Hexagonal Mg5Si from first principles

This crystal was derived from Al5Si (P-62m) by replacing Al by Mg.

How was it computed?
Structure relaxed by r2SCAN in our DFT code. Relaxed separately: PBEsol (our DFT code).

Computing times, on virtual CPUs of a shared AMD EPYC server
Method | k-points | One run
r2SCAN (our DFT code) | 9×9×8 | 43 s on 1 CPU
PBEsol (our DFT code) | 9×9×8 | 32 s on 1 CPU
revTPSS (VASP) | 9×9×8 | not given
MS0 (VASP) | 9×9×8 | not given
HSE06 (our DFT code) | 7×7×7 | 40 s on 4 CPUs
One run is the wall time to compute the 6-atom cell from scratch, at fixed geometry with those k-points, plus any analysis of its bands, orbitals and charges, which differs between methods.

The plasma energy is the unscreened one, from the bands' slopes on the Fermi surface, which was sampled on a fine grid of its own, and not on the k-mesh. It is not the plasmon's energy, which is shifted by transitions between bands. Among metals that have been measured, Drude fits to optical data mostly come within 10% of such values for simple and noble metals. They are up to about 40% lower for transition metals and their compounds, and lower still for strongly correlated ones. The mean over directions is a root mean square. The resistivity is only the part that phonons cause in a perfect, ordered crystal, by the Boltzmann equation with harmonic phonons and no thermal expansion. ABINIT's is scaled to our DFT code's PBEsol plasma energy. In tests, half of 74 compounds measured 1.1 to 2 times r2SCAN's value, or 1.2 to 2.1 times PBEsol's, in part from their defects. A quarter measured more, carbides often several times as much, and a few about a third less than was computed. The mean over directions is the inverse of the mean conductivity, and is near a polycrystal's value.

Where are the atoms?
data_Mg5Si
_symmetry_space_group_name_H-M 'P-62m'
_symmetry_Int_Tables_number 189
_cell_length_a 5.306
_cell_length_b 5.306
_cell_length_c 5.088
_cell_angle_alpha 90
_cell_angle_beta 90
_cell_angle_gamma 120
loop_
_atom_site_label
_atom_site_fract_x
_atom_site_fract_y
_atom_site_fract_z
Mg1 0.3333 0.6667 0
Mg2 0 0.3221 0.5
Si1 0 0 0

What is known of its stability?
At 0 K, r2SCAN finds no imaginary vibration in a supercell of 162 atoms. In r2SCAN it is unstable against its elements.

What does the calculation predict?
Formation energy (eV/atom): r2SCAN gives 0.087, PBEsol gives 0.051
Volume per atom (Å³): r2SCAN gives 20.68, PBEsol gives 20.56
Resistivity from phonons at 300 K (mean over directions), in μΩ cm: r2SCAN gives 15.9, PBEsol gives 15.4
Drude plasma energy (mean over directions), in eV: r2SCAN gives 6.01, PBEsol gives 5.99

It has no band gap in r2SCAN, and the states at the Fermi level are mainly Mg p and Mg s. It has none in HSE06 either. In ABINIT, PBEsol gives a resistivity from phonons at 300 K (mean over directions) of 18.1 μΩ cm (while in our DFT code it gives 15.4 μΩ cm).